Relaxed structures: CaRh2B2

In CaRh2B2, every Ca atom was replaced by Sr or Y. Each began in the structure of CaRh2B2, and the atoms and the lattice relaxed within its symmetry.

YRh2B2 (Fddd), relaxed in PBEsol:
{"group": "Fddd", "origin": 2, "cell": {"a": 6.105, "b": 9.081, "c": 10.099}, "sites": [["B", "16f", 0.125, 0.31, 0.125], ["Rh", "16g", 0.125, 0.125, 0.257], ["Y", "8b", 0.125, 0.125, 0.625]]}

YRh2B2 (Fddd), held on the lattice of CaRh2B2, relaxed in r2SCAN:
{"group": "Fddd", "origin": 2, "cell": {"a": 5.926, "b": 9.225, "c": 10.509}, "sites": [["B", "16f", 0.125, 0.3064, 0.125], ["Rh", "16g", 0.125, 0.125, 0.2545], ["Y", "8b", 0.125, 0.125, 0.625]]}

YRh2B2 (Fddd), held on the lattice of CaRh2B2, relaxed in PBEsol:
{"group": "Fddd", "origin": 2, "cell": {"a": 5.875, "b": 9.174, "c": 10.499}, "sites": [["B", "16f", 0.125, 0.3068, 0.125], ["Rh", "16g", 0.125, 0.125, 0.2536], ["Y", "8b", 0.125, 0.125, 0.625]]}
